Mo6PtSi (Pm-3)

This crystal was modelled from Mo3Al (Pm-3n) by replacing 50% of the Al by Pt in an ordered pattern, then replacing Al by Si.

Method
We optimised the atoms and lattice with plane-wave PBEsol in VASP, keeping the symmetry. For comparison we relaxed it with the machine-learned potential PET-OMAD-S.

Computing times, on virtual CPUs of a shared server
Method | k-points | One run
PBEsol (VASP) | 7×7×7 | 75 s on 1 CPU
r2SCAN (VASP) | 7×7×7 | 3.7 min on 1 CPU
PET-OMAD-S | n/a | under 1 s on 1 CPU
One run is the wall time to compute the 8-atom cell from scratch, at fixed geometry with those k-points, plus any analysis of its bands, orbitals and charges, which differs between methods.

The density of states is a broadened average over interpolated bands, and can be 20% or more from the value at the Fermi level itself.

Structure
data_Mo6PtSi
_symmetry_space_group_name_H-M 'Pm-3'
_symmetry_Int_Tables_number 200
_cell_length_a 4.916
_cell_length_b 4.916
_cell_length_c 4.916
_cell_angle_alpha 90
_cell_angle_beta 90
_cell_angle_gamma 90
loop_
_atom_site_label
_atom_site_fract_x
_atom_site_fract_y
_atom_site_fract_z
Pt1 0 0 0
Si1 0.5 0.5 0.5
Mo1 0 0.2558 0.5

Properties
Property | Method and value
Formation energy (eV/atom) | PBEsol gives −0.268, PET-OMAD-S gives −0.282
Volume per atom (Å³) | PBEsol gives 14.85, PET-OMAD-S gives 14.80
Bulk modulus (GPa) | PET-OMAD-S gives 260
Density of states at E_F (states/eV per atom) | PBEsol gives 0.44

It has no band gap in PBEsol, and the states at the Fermi level are mainly Mo d. With 9×9×9 k-points in place of 7×7×7, PBEsol gives a density of states at E_F of 0.49 states/eV per atom.

Stability
At 0 K, PET-OMAD-S finds no imaginary vibration in a supercell of 64 atoms.